Relaxed structures: Na2PtO6

Hydrostatic pressure was applied to Na2PtO6. The atoms and the lattice relaxed at each pressure.

Na2PtO6 (R-3), at 1.5 GPa, relaxed in PBE (Quantum ESPRESSO):
{"group": "R-3", "cell": {"a": 6.043, "c": 9.887}, "sites": [["Na", "6c", 0, 0, 0.3611], ["O", "18f", 0.0149, 0.4322, 0.5591], ["Pt", "3a", 0, 0, 0]]}

Na2PtO6 (R-3), at 3 GPa, relaxed in PBE (Quantum ESPRESSO):
{"group": "R-3", "cell": {"a": 5.974, "c": 9.906}, "sites": [["Na", "6c", 0, 0, 0.3641], ["O", "18f", 0.0127, 0.4309, 0.5593], ["Pt", "3a", 0, 0, 0]]}

Na2PtO6 (R-3), at 6 GPa, relaxed in PBE (Quantum ESPRESSO):
{"group": "R-3", "cell": {"a": 5.854, "c": 9.94}, "sites": [["Na", "6c", 0, 0, 0.369], ["O", "18f", 0.0087, 0.4285, 0.5595], ["Pt", "3a", 0, 0, 0]]}
